Relaxed structures: Hf2TiS3Se3

In Hf2TiS3Se3, every Ti atom was replaced by V or Sn. Each began in the structure of Hf2TiS3Se3, and the atoms and the lattice relaxed within its symmetry.

Hf2TiS3Se3 (R3), relaxed in vdW-DF3-opt2 (Quantum ESPRESSO):
{"group": "R3", "cell": {"a": 6.25, "c": 17.826}, "sites": [["Hf", "3a", 0, 0, 0.3281], ["Hf", "3a", 0, 0, 0.9946], ["S", "9b", 0.0124, 0.3455, 0.2515], ["Se", "9b", 0.0002, 0.6753, 0.7527], ["Ti", "3a", 0, 0, 0.6646]]}

Hf2VS3Se3 (R3), spin-polarized, relaxed in rVV10 (our DFT code):
{"group": "R3", "cell": {"a": 6.27, "c": 17.962}, "sites": [["Hf", "3a", 0, 0, 0.327], ["Hf", "3a", 0, 0, 0.9931], ["S", "9b", 0.0164, 0.3492, 0.2515], ["Se", "9b", 0.0007, 0.6778, 0.7535], ["V", "3a", 0, 0, 0.6651]]}

Hf2SnS3Se3 (R3), relaxed in rVV10 (our DFT code):
{"group": "R3", "cell": {"a": 6.541, "c": 18.255}, "sites": [["Hf", "3a", 0, 0, 0.0122], ["Hf", "3a", 0, 0, 0.6787], ["S", "9b", 0.0002, 0.3298, 0.4153], ["Se", "9b", 0.0218, 0.6882, 0.5809], ["Sn", "3a", 0, 0, 0.3207]]}

Hf2SnS3Se3 (R3), relaxed in vdW-DF3-opt2 (Quantum ESPRESSO):
{"group": "R3", "cell": {"a": 6.437, "c": 18.2}, "sites": [["Hf", "3a", 0, 0, 0.0102], ["Hf", "3a", 0, 0, 0.6766], ["S", "9b", 0.0003, 0.3292, 0.415], ["Se", "9b", 0.0181, 0.6843, 0.5814], ["Sn", "3a", 0, 0, 0.3239]]}

Hf2SnS3Se3 (R3), relaxed in LDA (GPAW):
{"group": "R3", "cell": {"a": 6.333, "c": 17.731}, "sites": [["Hf", "3a", 0, 0, 0.3234], ["Hf", "3a", 0, 0, 0.9895], ["S", "9b", 0.0056, 0.3383, 0.2501], ["Se", "9b", 0.0007, 0.6478, 0.7537], ["Sn", "3a", 0, 0, 0.6757]]}

Hf2SnS3Se3 (R3), held on the lattice of Hf2TiS3Se3, relaxed in r2SCAN+rVV10 (our DFT code):
{"group": "R3", "cell": {"a": 6.279, "c": 18.009}, "sites": [["Hf", "3a", 0, 0, 0.0084], ["Hf", "3a", 0, 0, 0.6746], ["S", "9b", 0.0005, 0.3291, 0.417], ["Se", "9b", 0.0142, 0.6803, 0.5794], ["Sn", "3a", 0, 0, 0.3276]]}

Hf2SnS3Se3 (R3), held on the lattice of Hf2TiS3Se3, relaxed in rVV10 (our DFT code):
{"group": "R3", "cell": {"a": 6.344, "c": 17.972}, "sites": [["Hf", "3a", 0, 0, 0.3226], ["Hf", "3a", 0, 0, 0.9889], ["S", "9b", 0.0046, 0.3376, 0.2478], ["Se", "9b", 0.0005, 0.6449, 0.7559], ["Sn", "3a", 0, 0, 0.6773]]}
